Pd5NiGeSi2 (Amm2)

The starting structure is that of Pd2Si (P-62m), with 1/3 of the Si replaced by Ge and 1/6 of the Pd replaced by Ni in one ordered arrangement.

PBE: plane-wave DFT (GPAW), gave the structure
PET-OMat-S: machine-learned potential, relaxed for itself
r2SCAN: meta-GGA DFT (VASP), relaxed for itself
BLYP: plane-wave DFT (VASP), relaxed for itself

Computing times, on virtual CPUs of a shared server
Method | k-points | One run
PBE (GPAW) | 10×6×6 | 2.6 min on 8 CPUs
BLYP (VASP) | 10×6×6 | not given
r2SCAN (VASP) | 10×6×6 | not given
PET-OMat-S | n/a | under 1 s on 1 CPU
One run is the wall time to compute the 9-atom cell from scratch, at fixed geometry with those k-points, plus any analysis of its bands, orbitals and charges, which differs between methods.

The density of states is a broadened average over interpolated bands, and can be 20% or more from the value at the Fermi level itself. The properties listed below are for a state with no moment on Ni.

data_Pd5NiGeSi2
_symmetry_space_group_name_H-M 'Amm2'
_symmetry_Int_Tables_number 38
_cell_length_a 3.537
_cell_length_b 11.392
_cell_length_c 6.405
_cell_angle_alpha 90
_cell_angle_beta 90
_cell_angle_gamma 90
loop_
_atom_site_label
_atom_site_fract_x
_atom_site_fract_y
_atom_site_fract_z
Si1 0 0.3384 0.0096
Ni1 0 0 0.7344
Ge1 0.5 0 0.992
Pd1 0 0.1363 0.1377
Pd2 0.5 0 0.4102
Pd3 0.5 0.3102 0.2844

Property | Method and value
Formation energy (eV/atom) | PBE gives −0.577, PET-OMat-S gives −0.589, BLYP gives −0.429
Volume per atom (Å³) | PBE gives 14.34, PET-OMat-S gives 14.27, r2SCAN gives 14.01, BLYP gives 15.35
Density of states at E_F (states/eV per atom) | PBE gives 0.23, r2SCAN gives 0.21, BLYP gives 0.25

It has no band gap in PBE.

At 0 K, PET-OMat-S finds it unstable against strain.